Crystal record: GaAlBN3 (Imm2)

This crystal was modelled from GaAlBAs3 (Imm2; itself made from GaAs by substitution) by replacing As by N.

How was it computed?
r2SCAN: meta-GGA DFT (our DFT code), gave the structure
HSE06: hybrid DFT (VASP), at the r2SCAN geometry

Computing times, on virtual CPUs of a shared AMD EPYC server
Method | k-points | One run
r2SCAN (our DFT code) | 9×9×9 | 49 s on 1 CPU
HSE06 (VASP) | 5×5×5 | not given
HSEsol (our DFT code) | 5×5×5 | 42 s on 1 CPU
One run is the wall time to compute the 6-atom cell from scratch, at fixed geometry with those k-points, plus any analysis of its bands, orbitals and charges, which differs between methods. Semilocal runs correct the energies, forces and stresses of HSEsol (our DFT code) for a coarse k-mesh, and a single run's time leaves them out.

For the thermal conductivity, force constants were fitted to randomly displaced supercells, with k-meshes of their own, for the phonons' Boltzmann equation with three-phonon, four-phonon and isotope scattering. The crystal is perfect, ordered and at its 0 K volume, and conduction and scattering by electrons are left out. With r2SCAN or PBEsol, half of about 90 measured crystals came within a fifth and nine in ten within a factor of 2, not counting the softest and most anharmonic, for which no value is given. Where vibrations are sensitive to thermal motion, as here, PBEsol has typically come out a sixth too low. A random alloy can conduct several times less than an ordered one, and tens of times less if its masses differ widely. A learned potential lacks long-range dipole forces, and is typically 10 to 25% from DFT.

Where are the atoms?
The crystal is orthorhombic (Imm2). Its primitive cell in POSCAR format:
GaAlBN3
1.0
0 -2.9102 0
-2.9196 0 0
1.4598 -1.4551 -6.42
B Al Ga N
1 1 1 3
Direct
0.0017 0.9983 0.9966
0.6575 0.3425 0.685
0.3411 0.6589 0.3177
0.7454 0.7546 0.5091
0.0676 0.4324 0.8647
0.4366 0.0634 0.1267

What is known of its stability?
At 0 K, r2SCAN finds no imaginary vibration at the zone centre.

What does the calculation predict?
Method | Band gap (eV) | Formation energy (eV/atom) | Volume per atom (Å³) | Mean lattice thermal conductivity at 300 K (W/(m K))
r2SCAN | 3.52 | −0.898 | 9.09 | 32.6
HSE06 | 4.22 | n/a | n/a | n/a

In r2SCAN the gap is indirect; the valence edge is mainly N p; the conduction edge is mainly Al p, Ga p and N s. The machine-learned potential PET-MAD-S 1.6 disagrees on the mean lattice thermal conductivity at 300 K, giving 44.9 W/(m K). PBEsol in our DFT code disagrees on the mean lattice thermal conductivity at 300 K, giving 43.8 W/(m K). MS0 in the program VASP has no result, as its relaxation didn't settle in 14 steps. The cohesive energies that follow leave out zero-point motion and spin-orbit coupling. Auxiliary-field quantum Monte Carlo (AFQMC, in our DFT code with VASP) gives a cohesive energy of 5.41 ± 0.08 eV/atom at the r2SCAN geometry, while PBEsol gives 5.82, r2SCAN gives 5.37, Hartree-Fock gives 3.32 and the RPA on Hartree-Fock's orbitals gives 5.02.